Crystal record: Hg2Tl4ClF3 (C222)

This crystal was built from HgTl2F2 (I4/mmm) by replacing 25% of the F by Cl in an ordered pattern.

The geometry is from r2SCAN (our DFT code, 500 eV cutoff) under symmetry constraints. Single-point runs followed with G0W0@r2SCAN (VASP). Values from PBEsol (our DFT code) follow a separate relaxation.

Computing times, on virtual CPUs of a shared AMD EPYC server
Method | k-points | One run
r2SCAN (our DFT code) | 4×4×4 | 69 s on 1 CPU
PBEsol (our DFT code) | 4×4×4 | 33 s on 1 CPU
GLLB-SC (GPAW) | 4×4×4 | not given
HSE06 (our DFT code) | 3×2×3 | 66 s on 1 CPU
PBE0-1/3 (our DFT code) | 3×2×3 | 90 s on 1 CPU
G0W0@r2SCAN (VASP) | 2×2×2 | not given
evGW@r2SCAN (VASP) | 2×2×2 | not given
One run is the wall time to compute the 10-atom cell from scratch, at fixed geometry with those k-points, plus any analysis of its bands, orbitals and charges, which differs between methods.

A machine-learned potential finds that this structure, once disturbed, distorts and gains at least 16 meV per atom. The G0W0@r2SCAN gap is rough, as its basis and k-mesh aren't fully converged. Spin-orbit coupling is left out of the properties listed below, though the crystal holds Hg and Tl.

The crystal is orthorhombic (C222). Its primitive cell in POSCAR format:
Hg2Tl4ClF3
1.0
4.475 4.475 0
4.4682 -4.4682 0
-2.2375 -2.2375 -6.8326
Cl F Hg Tl
1 3 2 4
Direct
0.5 0.25 0.5
0 0.75 0.5
0 0.25 0.5
0.5 0.75 0.5
0 0.038 0
0.5 0.462 0
0.6685 0.9741 0.2911
0.1226 0.5259 0.2911
0.8774 0.5259 0.7089
0.3315 0.9741 0.7089

At 0 K, r2SCAN finds a vibration that is very soft or unstable.

Property | Method and value
Band gap (eV) | r2SCAN gives 1.94, G0W0@r2SCAN gives 2.93, PBEsol gives 1.28
Formation energy (eV/atom) | r2SCAN gives −1.279, PBEsol gives −1.089
Volume per atom (Å³) | r2SCAN gives 27.32, PBEsol gives 25.98
Harmonic-mean electron mass (m_e) | r2SCAN gives 0.297, PBEsol gives 0.260

In r2SCAN the gap is direct in this ordered cell; the valence edge is mainly Tl s and Hg s; the conduction edge is mainly Tl p and Hg p. evGW@r2SCAN tends to overestimate gaps. The self-consistent evGW@r2SCAN in the program VASP gives a band gap of 3.27 eV.